C4H4N6Te5 (P21/c)

This crystal was derived from C4H4N6O5 (P21/c) by replacing O by Te.

How was it computed?
We optimised the atoms and lattice with plane-wave HSE06+D3 in VASP, keeping the symmetry. For comparison we relaxed it with r2SCAN+D3(BJ) (our DFT code).

Computing times, on virtual CPUs of a shared AMD EPYC server
Method | k-points | One run
HSE06+D3 (VASP) | 3×1×2 | not given
r2SCAN+D3(BJ) (our DFT code) | 4×2×3 | 2 min on 8 CPUs
MS-B86bl (VASP) | 4×2×3 | not given
r2SCAN+D4 (VASP) | 4×2×3 | not given
HISS+SOC (our DFT code) | 3×1×2 | 8.2 min on 16 CPUs
One run is the wall time to compute the 76-atom cell from scratch, at fixed geometry with those k-points, plus any analysis of its bands, orbitals and charges, which differs between methods. Semilocal runs correct the energies, forces and stresses of HSE06+D3 (VASP) and HISS+SOC (our DFT code) for a coarse k-mesh, and a single run's time leaves them out.

An atom moved by 2.3 Å as the cell relaxed, so its bonds may not be those that it was built with. The cell's proportions changed by 64% as it relaxed. Spin-orbit coupling is left out of the properties listed below, though the crystal holds Te. The formation energy's elemental references include diamond-cubic C. HSE06+D3 (VASP): In tests on layered crystals, this functional mostly had a layer's own lattice within 1%, but put the layers 2 to 3% too far apart. The HSE06+D3 k-mesh is coarse, which can put its gap about 0.05 eV off.

Where are the atoms?
Monoclinic, P21/c (No. 14), with a = 9.366 Å, b = 15.845 Å, c = 11.816 Å, β = 121.4°
H 4e (0.138, 0.0017, 0.2899), 4e (0.233, 0.0026, 0.1958), 4e (0.427, 0.2030, 0.2742), 4e (0.620, 0.1518, 0.3248)
C 4e (0.650, 0.4334, 0.1374), 4e (0.512, 0.4106, 0.1581), 4e (0.381, 0.1636, 0.4573), 4e (0.526, 0.1392, 0.4436)
N 4e (0.653, 0.4079, 0.0318), 4e (0.770, 0.4821, 0.2247), 4e (0.510, 0.4368, 0.2617), 4e (0.384, 0.3637, 0.0655), 4e (0.267, 0.2087, 0.3611), 4e (0.525, 0.1665, 0.3385)
Te 4e (0.074, 0.5920, 0.1497), 4e (0.314, 0.4321, 0.4615), 4e (0.286, 0.3913, 0.2282), 4e (0.799, 0.0975, 0.0820), 4e (0.069, 0.2487, 0.3731)

What does the calculation predict?
Band gap (eV): HSE06+D3 gives 1.27, r2SCAN+D3(BJ) gives 0.65
Formation energy (eV/atom): r2SCAN+D3(BJ) gives 0.107
Volume per atom (Å³): HSE06+D3 gives 19.69, r2SCAN+D3(BJ) gives 18.82
Harmonic-mean electron mass (m_e): HSE06+D3 gives 2.839, r2SCAN+D3(BJ) gives 1.930

The machine-learned potential SevenNet-l3i5+D3(BJ) has no result, as it relaxes the crystal to another structure.

What is known of its stability?
At 0 K, rVV10 in our DFT code finds a vibration that is very soft or unstable. In r2SCAN+D3(BJ) it is unstable against its elements.